Crystal record: Ag6Au2In (Immm)

Ag6Au2In was built from Cu8In (I4/mmm) by replacing 75% of the Cu by Au in an ordered pattern, then replacing Au by Ag, then replacing Cu by Au.

Structure relaxed by r2SCAN in our DFT code. Relaxed separately: PBEsol (our DFT code) and the machine-learned potential MACE-MPA-0.

Computing times, on virtual CPUs of a shared AMD EPYC server
Method | k-points | One run
r2SCAN (our DFT code) | 8×8×8 | 2.2 min on 1 CPU
r2SCAN (VASP) | 8×8×8 | not given
PBEsol (our DFT code) | 8×8×8 | 84 s on 1 CPU
r2SCAN+rVV10 (our DFT code) | 8×8×8 | 75 s on 1 CPU
HSE06 (our DFT code) | 8×8×8 | 1.9 min on 16 CPUs
MACE-MPA-0 | n/a | under 1 s on 1 CPU
One run is the wall time to compute the 9-atom cell from scratch, at fixed geometry with those k-points, plus any analysis of its bands, orbitals and charges, which differs between methods.

The density of states is a broadened average over interpolated bands, and can be 20% or more from the value at the Fermi level itself.

The crystal is orthorhombic (Immm). Its primitive cell in fractional coordinates:
a, b, c = 6.505, 6.505, 6.505 Å; α, β, γ = 96.59°, 95.51°, 142.12°
Ag 0.3313 0.3325 0.6638
Ag 0.6687 0.6675 0.3362
Ag 0.3313 0.6675 0.9988
Ag 0.6687 0.3325 0.0012
Ag 0.3352 0 0.3352
Ag 0.6648 0 0.6648
Au 0 0.3333 0.3333
Au 0 0.6667 0.6667
In 0 0 0

Property | r2SCAN | PBEsol | MACE-MPA-0
Formation energy (eV/atom) | −0.074 | −0.071 | −0.068
Volume per atom (Å³) | 17.76 | 17.17 | 18.40
Bulk modulus (GPa) | n/a | 124 | 85
Density of states at E_F (states/eV per atom) | 0.25 | 0.27 | n/a
Highest phonon at Γ (cm⁻¹) | n/a | 152 | 127

It has no band gap in r2SCAN. It has none in HSE06 either.

At 0 K, PBEsol finds no imaginary vibration at the zone centre.